Crystal record: Sc2BN3 (P63mc)

This crystal was built from Al2BN3 (P63mc; itself made from AlN by substitution) by replacing Al by Sc.

The geometry is from r2SCAN (VASP, 520 eV cutoff) under symmetry constraints. Values from PBEsol (VASP) and the machine-learned potential PET-OMat-S follow a separate relaxation.

Computing times, on virtual CPUs of a shared server
Method | k-points | One run
r2SCAN (VASP) | 10×10×2 | 4.2 min on 1 CPU
PBEsol (VASP) | 10×10×2 | 2.2 min on 1 CPU
PET-OMat-S | n/a | under 1 s on 1 CPU
One run is the wall time to compute the 12-atom cell from scratch, at fixed geometry with those k-points, plus any analysis of its bands, orbitals and charges, which differs between methods.

A machine-learned potential finds that this structure, once disturbed, distorts and gains at least 368 meV per atom.

Property | Method and value
Band gap (eV) | r2SCAN gives 2.39, PBEsol gives 2.21
Formation energy (eV/atom) | r2SCAN gives −1.150, PBEsol gives −1.079, PET-OMat-S gives −1.004
Volume per atom (Å³) | r2SCAN gives 11.93, PBEsol gives 11.64, PET-OMat-S gives 12.01
Harmonic-mean electron mass (m_e) | r2SCAN gives 0.350, PBEsol gives 0.400

In r2SCAN the gap is indirect; the valence edge is mainly N p; the conduction edge is mainly B s, N s and B p. mBJ in the program VASP has no result, as it failed a test of convergence.

At 0 K, PBEsol finds a vibration that is very soft or unstable.

The crystal is hexagonal (P63mc). Its primitive cell in POSCAR format:
Sc2BN3
1.0
3.3181 0 0
-1.6591 2.8736 0
0 0 15.0131
B N Sc
2 6 4
Direct
0.6667 0.3333 0.5128
0.3333 0.6667 0.0128
0.6667 0.3333 0.289
0.3333 0.6667 0.1078
0.6667 0.3333 0.6078
0.3333 0.6667 0.4813
0.6667 0.3333 0.9813
0.3333 0.6667 0.789
0.6667 0.3333 0.1488
0.3333 0.6667 0.3403
0.3333 0.6667 0.6488
0.6667 0.3333 0.8403